Relaxed structures: LaYGeI2

In a sheet of LaYGeI2, every Y atom was replaced by Sc or Lu. Each began in the structure of LaYGeI2, and the atoms and the in-plane lattice relaxed within its symmetry.

A sheet of LaYGeI2, relaxed in PBEsol (VASP):
5
Lattice="4.297 0 0 -2.1485 3.7213 0 0 0 20.2883" pbc="T T F"
I 2.149 1.24 6.529
La 0 2.481 8.631
Ge 0 0 10.316
Y 2.149 1.24 11.849
I 0 2.481 13.767

A sheet of LaScGeI2, relaxed in PBEsol (VASP):
5
Lattice="4.1916 0 0 -2.0958 3.63 0 0 0 20.1322" pbc="T T F"
I 2.096 1.21 6.46
La 0 2.42 8.619
Ge 0 0 10.343
Sc 2.096 1.21 11.738
I 0 2.42 13.522

A sheet of LaLuGeI2, relaxed in PBEsol (VASP):
5
Lattice="4.2597 0 0 -2.1298 3.689 0 0 0 20.2693" pbc="T T F"
I 2.13 1.23 6.532
La 0 2.459 8.658
Ge 0 0 10.352
Lu 2.13 1.23 11.805
I 0 2.459 13.685

A sheet of LaScGeI2, held on the lattice of LaYGeI2, relaxed in PBEsol (VASP):
5
Lattice="4.2971 0 0 -2.1486 3.7214 0 0 0 20.2883" pbc="T T F"
I 2.149 1.24 6.629
La 0 2.481 8.733
Ge 0 0 10.415
Sc 2.149 1.24 11.786
I 0 2.481 13.53
